Relaxed structures: TaWV2S8

In TaWV2S8, the spins of the V atoms were started parallel, alternating in sign from one plane of V to the next, or absent. Indices refer to the conventional cell of the ordered crystal (Pmm2). The atoms, the lattice and the sizes of the moments relaxed in each state.

TaWV2S8 (Pmm2), spins ferromagnetic, relaxed in r2SCAN+D3(BJ) (VASP):
{"group": "Pmm2", "cell": {"a": 3.217, "b": 12.134, "c": 5.576}, "sites": [["S", "2g", 0, 0.1278, 0.8411], ["S", "2g", 0, 0.3767, 0.172], ["S", "2h", 0.5, 0.1247, 0.3265], ["S", "2h", 0.5, 0.3766, 0.6621], ["Ta", "1c", 0.5, 0, 0.6654], ["V", "1a", 0, 0, 0.1673], ["V", "1d", 0.5, 0.5, 0.3255], ["W", "1b", 0, 0.5, 0.8384]]}

TaWV2S8 (Pmm2), spins ferromagnetic, relaxed in rev-vdW-DF2 (VASP):
{"group": "Pmm2", "cell": {"a": 3.209, "b": 12.079, "c": 5.558}, "sites": [["S", "2g", 0, 0.1294, 0.8429], ["S", "2g", 0, 0.376, 0.1732], ["S", "2h", 0.5, 0.1255, 0.3237], ["S", "2h", 0.5, 0.3744, 0.6609], ["Ta", "1c", 0.5, 0, 0.6665], ["V", "1a", 0, 0, 0.1661], ["V", "1d", 0.5, 0.5, 0.3298], ["W", "1b", 0, 0.5, 0.8363]]}

TaWV2S8 (Pmm2), spins alternating (010) planes, relaxed in r2SCAN+D3(BJ) (VASP):
{"group": "Pmm2", "cell": {"a": 3.217, "b": 12.14, "c": 5.577}, "sites": [["S", "2g", 0, 0.1278, 0.8412], ["S", "2g", 0, 0.3767, 0.1719], ["S", "2h", 0.5, 0.1246, 0.3268], ["S", "2h", 0.5, 0.3767, 0.6619], ["Ta", "1c", 0.5, 0, 0.6656], ["V", "1a", 0, 0, 0.1676], ["V", "1d", 0.5, 0.5, 0.3252], ["W", "1b", 0, 0.5, 0.8381]]}

TaWV2S8 (Pmm2), spins alternating (010) planes, relaxed in rev-vdW-DF2 (VASP):
{"group": "Pmm2", "cell": {"a": 3.209, "b": 12.078, "c": 5.558}, "sites": [["S", "2g", 0, 0.1294, 0.843], ["S", "2g", 0, 0.376, 0.1731], ["S", "2h", 0.5, 0.1255, 0.3238], ["S", "2h", 0.5, 0.3744, 0.6608], ["Ta", "1c", 0.5, 0, 0.6666], ["V", "1a", 0, 0, 0.1663], ["V", "1d", 0.5, 0.5, 0.3297], ["W", "1b", 0, 0.5, 0.8361]]}

TaWV2S8 (Pmm2), no spin, relaxed in r2SCAN+D3(BJ) (VASP):
{"group": "Pmm2", "cell": {"a": 3.206, "b": 12.09, "c": 5.567}, "sites": [["S", "2g", 0, 0.1262, 0.8441], ["S", "2g", 0, 0.3771, 0.1731], ["S", "2h", 0.5, 0.1253, 0.3216], ["S", "2h", 0.5, 0.376, 0.6614], ["Ta", "1c", 0.5, 0, 0.6596], ["V", "1a", 0, 0, 0.1737], ["V", "1d", 0.5, 0.5, 0.3286], ["W", "1b", 0, 0.5, 0.8376]]}

TaWV2S8 (Pmm2), no spin, relaxed in rev-vdW-DF2 (VASP):
{"group": "Pmm2", "cell": {"a": 3.204, "b": 12.078, "c": 5.557}, "sites": [["S", "2g", 0, 0.129, 0.8437], ["S", "2g", 0, 0.3759, 0.1733], ["S", "2h", 0.5, 0.1256, 0.3225], ["S", "2h", 0.5, 0.3743, 0.6609], ["Ta", "1c", 0.5, 0, 0.6652], ["V", "1a", 0, 0, 0.1679], ["V", "1d", 0.5, 0.5, 0.3299], ["W", "1b", 0, 0.5, 0.8364]]}
